Relaxed structures: Ga6AlPSb6

Biaxial strain was applied to Ga6AlPSb6 in the (001) plane. Positive strain is tensile. Indices refer to the conventional cell of the ordered crystal (Imm2). The atoms and the rest of the lattice relaxed, so that the only stress is the imposed one.

Ga6AlPSb6 (Imm2), relaxed in HSE06:
{"group": "Imm2", "cell": {"a": 4.275, "b": 29.941, "c": 6.029}, "sites": [["Al", "2a", 0, 0, 0.9574], ["Ga", "4d", 0, 0.1415, 0.0075], ["Ga", "4d", 0, 0.2879, 0.0062], ["Ga", "4d", 0, 0.4359, 0.0078], ["P", "2b", 0, 0.5, 0.2474], ["Sb", "4d", 0, 0.0675, 0.2475], ["Sb", "4d", 0, 0.2145, 0.2524], ["Sb", "4d", 0, 0.3613, 0.2512]]}

Ga6AlPSb6 (Imm2), relaxed in r2SCAN+rVV10:
{"group": "Imm2", "cell": {"a": 4.254, "b": 29.793, "c": 5.998}, "sites": [["Al", "2a", 0, 0, 0.9561], ["Ga", "4d", 0, 0.1417, 0.0079], ["Ga", "4d", 0, 0.288, 0.0064], ["Ga", "4d", 0, 0.4359, 0.0077], ["P", "2b", 0, 0.5, 0.2466], ["Sb", "4d", 0, 0.0676, 0.2476], ["Sb", "4d", 0, 0.2147, 0.2526], ["Sb", "4d", 0, 0.3614, 0.2515]]}

Ga6AlPSb6 (Imm2), -1% biaxial strain in the (001) plane, relaxed in HSE06:
{"group": "Imm2", "cell": {"a": 4.232, "b": 29.641, "c": 6.081}, "sites": [["Al", "2a", 0, 0, 0.9571], ["Ga", "4d", 0, 0.1416, 0.0077], ["Ga", "4d", 0, 0.2879, 0.0063], ["Ga", "4d", 0, 0.4359, 0.0077], ["P", "2b", 0, 0.5, 0.247], ["Sb", "4d", 0, 0.0674, 0.2474], ["Sb", "4d", 0, 0.2146, 0.2525], ["Sb", "4d", 0, 0.3613, 0.2514]]}

Ga6AlPSb6 (Imm2), -1% biaxial strain in the (001) plane, relaxed in PBEsol:
{"group": "Imm2", "cell": {"a": 4.217, "b": 29.509, "c": 6.055}, "sites": [["Al", "2a", 0, 0, 0.0448], ["Ga", "4d", 0, 0.1417, 0.9919], ["Ga", "4d", 0, 0.2881, 0.9935], ["Ga", "4d", 0, 0.436, 0.9925], ["P", "2b", 0, 0.5, 0.7536], ["Sb", "4d", 0, 0.0674, 0.7524], ["Sb", "4d", 0, 0.2148, 0.7473], ["Sb", "4d", 0, 0.3616, 0.7482]]}

Ga6AlPSb6 (Imm2), -1% biaxial strain in the (001) plane, relaxed in r2SCAN:
{"group": "Imm2", "cell": {"a": 4.229, "b": 29.617, "c": 6.076}, "sites": [["Al", "2a", 0, 0, 0.9563], ["Ga", "4d", 0, 0.1416, 0.0079], ["Ga", "4d", 0, 0.2879, 0.0063], ["Ga", "4d", 0, 0.4358, 0.0078], ["P", "2b", 0, 0.5, 0.2461], ["Sb", "4d", 0, 0.0675, 0.2475], ["Sb", "4d", 0, 0.2147, 0.2527], ["Sb", "4d", 0, 0.3613, 0.2516]]}

Ga6AlPSb6 (Imm2), -1% biaxial strain in the (001) plane, relaxed in r2SCAN+rVV10:
{"group": "Imm2", "cell": {"a": 4.212, "b": 29.496, "c": 6.052}, "sites": [["Al", "2a", 0, 0, 0.0442], ["Ga", "4d", 0, 0.1417, 0.9919], ["Ga", "4d", 0, 0.288, 0.9935], ["Ga", "4d", 0, 0.4358, 0.9924], ["P", "2b", 0, 0.5, 0.7539], ["Sb", "4d", 0, 0.0675, 0.7525], ["Sb", "4d", 0, 0.2148, 0.7473], ["Sb", "4d", 0, 0.3614, 0.7483]]}

Ga6AlPSb6 (Imm2), -2% biaxial strain in the (001) plane, relaxed in HSE06:
{"group": "Imm2", "cell": {"a": 4.189, "b": 29.342, "c": 6.133}, "sites": [["Al", "2a", 0, 0, 0.9568], ["Ga", "4d", 0, 0.1416, 0.0079], ["Ga", "4d", 0, 0.2879, 0.0063], ["Ga", "4d", 0, 0.4358, 0.0076], ["P", "2b", 0, 0.5, 0.2466], ["Sb", "4d", 0, 0.0673, 0.2473], ["Sb", "4d", 0, 0.2147, 0.2526], ["Sb", "4d", 0, 0.3613, 0.2515]]}

Ga6AlPSb6 (Imm2), -2% biaxial strain in the (001) plane, relaxed in PBEsol:
{"group": "Imm2", "cell": {"a": 4.175, "b": 29.211, "c": 6.11}, "sites": [["Al", "2a", 0, 0, 0.955], ["Ga", "4d", 0, 0.1417, 0.0084], ["Ga", "4d", 0, 0.2882, 0.0065], ["Ga", "4d", 0, 0.4359, 0.0073], ["P", "2b", 0, 0.5, 0.2458], ["Sb", "4d", 0, 0.0673, 0.2475], ["Sb", "4d", 0, 0.2149, 0.2528], ["Sb", "4d", 0, 0.3616, 0.252]]}

Ga6AlPSb6 (Imm2), -2% biaxial strain in the (001) plane, relaxed in r2SCAN:
{"group": "Imm2", "cell": {"a": 4.186, "b": 29.318, "c": 6.127}, "sites": [["Al", "2a", 0, 0, 0.9561], ["Ga", "4d", 0, 0.1417, 0.0081], ["Ga", "4d", 0, 0.288, 0.0063], ["Ga", "4d", 0, 0.4357, 0.0077], ["P", "2b", 0, 0.5, 0.2456], ["Sb", "4d", 0, 0.0675, 0.2474], ["Sb", "4d", 0, 0.2147, 0.2528], ["Sb", "4d", 0, 0.3613, 0.2518]]}

Ga6AlPSb6 (Imm2), -2% biaxial strain in the (001) plane, relaxed in r2SCAN+rVV10:
{"group": "Imm2", "cell": {"a": 4.169, "b": 29.198, "c": 6.106}, "sites": [["Al", "2a", 0, 0, 0.9556], ["Ga", "4d", 0, 0.1418, 0.0082], ["Ga", "4d", 0, 0.288, 0.0065], ["Ga", "4d", 0, 0.4357, 0.0075], ["P", "2b", 0, 0.5, 0.2456], ["Sb", "4d", 0, 0.0675, 0.2474], ["Sb", "4d", 0, 0.2148, 0.2529], ["Sb", "4d", 0, 0.3614, 0.2518]]}

Ga6AlPSb6 (Imm2), -3% biaxial strain in the (001) plane, relaxed in HSE06:
{"group": "Imm2", "cell": {"a": 4.147, "b": 29.042, "c": 6.184}, "sites": [["Al", "2a", 0, 0, 0.9566], ["Ga", "4d", 0, 0.1417, 0.0081], ["Ga", "4d", 0, 0.288, 0.0064], ["Ga", "4d", 0, 0.4358, 0.0075], ["P", "2b", 0, 0.5, 0.2462], ["Sb", "4d", 0, 0.0673, 0.2472], ["Sb", "4d", 0, 0.2148, 0.2527], ["Sb", "4d", 0, 0.3613, 0.2517]]}

Ga6AlPSb6 (Imm2), -3% biaxial strain in the (001) plane, relaxed in PBEsol:
{"group": "Imm2", "cell": {"a": 4.132, "b": 28.913, "c": 6.164}, "sites": [["Al", "2a", 0, 0, 0.0453], ["Ga", "4d", 0, 0.1418, 0.9914], ["Ga", "4d", 0, 0.2883, 0.9934], ["Ga", "4d", 0, 0.4358, 0.9928], ["P", "2b", 0, 0.5, 0.7547], ["Sb", "4d", 0, 0.0673, 0.7526], ["Sb", "4d", 0, 0.215, 0.747], ["Sb", "4d", 0, 0.3616, 0.7478]]}

Ga6AlPSb6 (Imm2), -3% biaxial strain in the (001) plane, relaxed in r2SCAN:
{"group": "Imm2", "cell": {"a": 4.143, "b": 29.018, "c": 6.178}, "sites": [["Al", "2a", 0, 0, 0.9559], ["Ga", "4d", 0, 0.1418, 0.0082], ["Ga", "4d", 0, 0.288, 0.0064], ["Ga", "4d", 0, 0.4357, 0.0076], ["P", "2b", 0, 0.5, 0.2452], ["Sb", "4d", 0, 0.0674, 0.2473], ["Sb", "4d", 0, 0.2148, 0.2529], ["Sb", "4d", 0, 0.3613, 0.252]]}

Ga6AlPSb6 (Imm2), -3% biaxial strain in the (001) plane, relaxed in r2SCAN+rVV10:
{"group": "Imm2", "cell": {"a": 4.127, "b": 28.9, "c": 6.158}, "sites": [["Al", "2a", 0, 0, 0.0446], ["Ga", "4d", 0, 0.1419, 0.9916], ["Ga", "4d", 0, 0.2881, 0.9935], ["Ga", "4d", 0, 0.4357, 0.9926], ["P", "2b", 0, 0.5, 0.7548], ["Sb", "4d", 0, 0.0674, 0.7527], ["Sb", "4d", 0, 0.2149, 0.747], ["Sb", "4d", 0, 0.3614, 0.748]]}

Ga6AlPSb6 (Imm2), -3% biaxial strain in the (001) plane, other dimensions held, relaxed in HSE06:
{"group": "Imm2", "cell": {"a": 4.147, "b": 29.042, "c": 6.029}, "sites": [["Al", "2a", 0, 0, 0.9556], ["Ga", "4d", 0, 0.1417, 0.0083], ["Ga", "4d", 0, 0.2882, 0.0067], ["Ga", "4d", 0, 0.4359, 0.0073], ["P", "2b", 0, 0.5, 0.2475], ["Sb", "4d", 0, 0.0673, 0.247], ["Sb", "4d", 0, 0.2149, 0.2526], ["Sb", "4d", 0, 0.3616, 0.2514]]}

Ga6AlPSb6 (Imm2), -3% biaxial strain in the (001) plane, other dimensions held, relaxed in PBEsol:
{"group": "Imm2", "cell": {"a": 4.132, "b": 28.913, "c": 5.999}, "sites": [["Al", "2a", 0, 0, 0.9537], ["Ga", "4d", 0, 0.1419, 0.0089], ["Ga", "4d", 0, 0.2885, 0.007], ["Ga", "4d", 0, 0.4361, 0.0069], ["P", "2b", 0, 0.5, 0.2468], ["Sb", "4d", 0, 0.0673, 0.2471], ["Sb", "4d", 0, 0.2151, 0.2529], ["Sb", "4d", 0, 0.3619, 0.252]]}

Ga6AlPSb6 (Imm2), -3% biaxial strain in the (001) plane, other dimensions held, relaxed in r2SCAN:
{"group": "Imm2", "cell": {"a": 4.143, "b": 29.018, "c": 6.024}, "sites": [["Al", "2a", 0, 0, 0.9549], ["Ga", "4d", 0, 0.1418, 0.0085], ["Ga", "4d", 0, 0.2882, 0.0068], ["Ga", "4d", 0, 0.4359, 0.0074], ["P", "2b", 0, 0.5, 0.2465], ["Sb", "4d", 0, 0.0674, 0.2472], ["Sb", "4d", 0, 0.2149, 0.2528], ["Sb", "4d", 0, 0.3615, 0.2517]]}

Ga6AlPSb6 (Imm2), -3% biaxial strain in the (001) plane, other dimensions held, relaxed in r2SCAN+rVV10:
{"group": "Imm2", "cell": {"a": 4.127, "b": 28.9, "c": 5.998}, "sites": [["Al", "2a", 0, 0, 0.0455], ["Ga", "4d", 0, 0.1419, 0.9913], ["Ga", "4d", 0, 0.2883, 0.9931], ["Ga", "4d", 0, 0.4359, 0.9927], ["P", "2b", 0, 0.5, 0.7534], ["Sb", "4d", 0, 0.0675, 0.7529], ["Sb", "4d", 0, 0.215, 0.7472], ["Sb", "4d", 0, 0.3616, 0.7483]]}
